Relaxed structures: UMn2

In UMn2, every Mn atom was replaced by Ti, Co or Ir. Each began in the structure of UMn2, and the atoms and the lattice relaxed within its symmetry.

UMn2 (Fd-3m), spin-polarized, unstable to distortion according to a learned potential, relaxed in PBEsol (VASP) (doubtful):
{"group": "Fd-3m", "origin": 2, "cell": {"a": 6.913}, "sites": [["Mn", "16d", 0, 0, 0.5], ["U", "8a", 0.125, 0.125, 0.125]]}

UMn2 (Fd-3m), spin-polarized, unstable to distortion according to a learned potential, relaxed in r2SCAN (our DFT code) (doubtful):
{"group": "Fd-3m", "origin": 2, "cell": {"a": 7.309}, "sites": [["Mn", "16d", 0, 0, 0.5], ["U", "8a", 0.125, 0.125, 0.125]]}

UTi2 (Fd-3m), relaxed in r2SCAN (our DFT code):
{"group": "Fd-3m", "origin": 2, "cell": {"a": 7.622}, "sites": [["Ti", "16d", 0, 0, 0.5], ["U", "8a", 0.125, 0.125, 0.125]]}
